Relaxed structures: YGe2SbTe5

The amount of As in YGe2SbTe5 was varied, by putting it in place of one Te atom (next to 3 Sb) in cells of 36 and 9 atoms. In each cell the atoms and the lattice relaxed.

As substituting for Te (next to 3 Sb) in YGe2SbTe5 (P3m1), 5% As, relaxed in rev-vdW-DF2 (VASP) (doubtful):
{"group": "P3m1", "cell": {"a": 8.477, "c": 17.33}, "sites": [["As", "1a", 0, 0, 0.4191], ["Ge", "1a", 0, 0, 0.1071], ["Ge", "1c", "2/3", "1/3", 0.9034], ["Ge", "3d", 0.1683, 0.3365, 0.9042], ["Ge", "3d", 0.5037, 0.0074, 0.1094], ["Sb", "1b", "1/3", "2/3", 0.3247], ["Sb", "3d", 0.3138, 0.1569, 0.33], ["Te", "1a", 0, 0, 0.7895], ["Te", "1b", "1/3", "2/3", 0.9942], ["Te", "1c", "2/3", "1/3", 0.1977], ["Te", "1c", "2/3", "1/3", 0.5787], ["Te", "3d", 0.0014, 0.5007, 0.7893], ["Te", "3d", 0.0014, 0.5007, 0.4223], ["Te", "3d", 0.1654, 0.3309, 0.5774], ["Te", "3d", 0.1664, 0.3329, 0.1966], ["Te", "3d", 0.3336, 0.1668, 0.9941], ["Y", "1b", "1/3", "2/3", 0.6776], ["Y", "3d", 0.3325, 0.1663, 0.6794]]}

As substituting for Te (next to 3 Sb) in YGe2SbTe5 (P3m1), 20% As, relaxed in rev-vdW-DF2 (VASP):
9
Lattice="2.0772 -3.5978 0 -4.1544 0 0 0 0 -17.3956" pbc="T T T"
Te 0 0 -17.257
Ge 0 -2.399 -15.713
Te -2.077 -1.199 -13.59
Y 0 0 -11.687
Te 0 -2.399 -9.841
As -2.077 -1.199 -7.391
Sb 0 0 -6.008
Te 0 -2.399 -3.497
Ge -2.077 -1.199 -1.993
